Relaxed structures: InGaAsSb

One point defect at a time was put into InGaAsSb: Ga vacancy; As-on-In antisite. The perfect cell has 28 atoms. Its lattice was held, and the atoms relaxed.

A neutral Ga vacancy in InGaAsSb (R3m), 28-atom cell, spin-polarized, relaxed in PBE (VASP):
{"group": "R3", "cell": {"a": 11.606, "c": 21.473}, "sites": [["As", "3a", 0, 0, 0.896], ["As", "9b", 0.0493, 0.2405, 0.5451], ["As", "9b", 0.1418, 0.7145, 0.8795], ["Ga", "9b", 0.052, 0.2463, 0.6617], ["Ga", "9b", 0.1447, 0.7241, 0.9962], ["In", "3a", 0, 0, 0.5053], ["In", "9b", 0.0472, 0.237, 0.1683], ["In", "9b", 0.1507, 0.7108, 0.5063], ["Sb", "3a", 0, 0, 0.371], ["Sb", "9b", 0.0398, 0.2064, 0.033], ["Sb", "9b", 0.1445, 0.7173, 0.3707]]}

A neutral As-on-In antisite in InGaAsSb (R3m), 28-atom cell, relaxed in PBE (VASP):
{"group": "R3", "cell": {"a": 11.606, "c": 21.473}, "sites": [["As", "3a", 0, 0, 0.0776], ["As", "3a", 0, 0, 0.4508], ["As", "9b", 0.0477, 0.2374, 0.1168], ["As", "9b", 0.1436, 0.7143, 0.4513], ["Ga", "3a", 0, 0, 0.5666], ["Ga", "9b", 0.0476, 0.2373, 0.2331], ["Ga", "9b", 0.143, 0.7144, 0.5674], ["In", "9b", 0.0479, 0.2379, 0.7421], ["In", "9b", 0.1418, 0.7129, 0.0758], ["Sb", "3a", 0, 0, 0.944], ["Sb", "9b", 0.0468, 0.2379, 0.6083], ["Sb", "9b", 0.143, 0.7145, 0.9422]]}
